Relaxed structures: Cu2SnTe3

In Cu2SnTe3, every Sn atom was replaced by Ti or Pb. Each began in the structure of Cu2SnTe3, and the atoms and the lattice relaxed within its symmetry.

Cu2SnTe3 (Imm2), relaxed in optPBE-vdW (VASP):
{"group": "Imm2", "cell": {"a": 4.438, "b": 13.205, "c": 6.173}, "sites": [["Cu", "4d", 0, 0.3294, 0.0003], ["Sn", "2a", 0, 0, 0.0266], ["Te", "2b", 0, 0.5, 0.2206], ["Te", "4d", 0, 0.1802, 0.2787]]}

Cu2SnTe3 (Imm2), relaxed in rev-vdW-DF2 (CP2K):
{"group": "Imm2", "cell": {"a": 4.432, "b": 13.178, "c": 6.164}, "sites": [["Cu", "4d", 0, 0.3283, 0.0001], ["Sn", "2a", 0, 0, 0.0262], ["Te", "2b", 0, 0.5, 0.2162], ["Te", "4d", 0, 0.1816, 0.2814]]}

Cu2TiTe3 (Imm2), relaxed in PBEsol (our DFT code):
{"group": "Imm2", "cell": {"a": 4.228, "b": 12.45, "c": 6.0}, "sites": [["Cu", "4d", 0, 0.3308, 0.0016], ["Te", "2b", 0, 0.5, 0.2485], ["Te", "4d", 0, 0.1707, 0.2664], ["Ti", "2a", 0, 0, 0.0207]]}

Cu2TiTe3 (Imm2), relaxed in optPBE-vdW (VASP):
{"group": "Imm2", "cell": {"a": 4.342, "b": 12.719, "c": 6.142}, "sites": [["Cu", "4d", 0, 0.3301, 0.0016], ["Te", "2b", 0, 0.5, 0.2547], ["Te", "4d", 0, 0.1681, 0.2644], ["Ti", "2a", 0, 0, 0.0187]]}

Cu2TiTe3 (Imm2), relaxed in HSE06 (our DFT code):
{"group": "Imm2", "cell": {"a": 4.334, "b": 12.557, "c": 6.085}, "sites": [["Cu", "4d", 0, 0.3307, 0.9993], ["Te", "2b", 0, 0.5, 0.2594], ["Te", "4d", 0, 0.1673, 0.2635], ["Ti", "2a", 0, 0, 0.0202]]}

Cu2PbTe3 (Imm2), relaxed in optPBE-vdW (VASP):
{"group": "Imm2", "cell": {"a": 4.423, "b": 13.531, "c": 6.266}, "sites": [["Cu", "4d", 0, 0.3275, 0.0044], ["Pb", "2a", 0, 0, 0.0249], ["Te", "2b", 0, 0.5, 0.1948], ["Te", "4d", 0, 0.1881, 0.2884]]}

Cu2PbTe3 (Imm2), relaxed in r2SCAN+SOC (our DFT code):
{"group": "Imm2", "cell": {"a": 4.363, "b": 13.253, "c": 6.174}, "sites": [["Cu", "4d", 0, 0.3281, 0.0039], ["Pb", "2a", 0, 0, 0.0256], ["Te", "2b", 0, 0.5, 0.1986], ["Te", "4d", 0, 0.1869, 0.2866]]}

Cu2PbTe3 (Imm2), relaxed in rev-vdW-DF2 (CP2K):
{"group": "Imm2", "cell": {"a": 4.426, "b": 13.489, "c": 6.258}, "sites": [["Cu", "4d", 0, 0.3269, 0.9973], ["Pb", "2a", 0, 0, 0.9743], ["Te", "2b", 0, 0.5, 0.8071], ["Te", "4d", 0, 0.1894, 0.7093]]}

Cu2PbTe3 (Imm2), held on the lattice of Cu2SnTe3, relaxed in optPBE-vdW (VASP):
{"group": "Imm2", "cell": {"a": 4.438, "b": 13.204, "c": 6.173}, "sites": [["Cu", "4d", 0, 0.3276, 0.0001], ["Pb", "2a", 0, 0, 0.0251], ["Te", "2b", 0, 0.5, 0.1981], ["Te", "4d", 0, 0.1884, 0.2909]]}
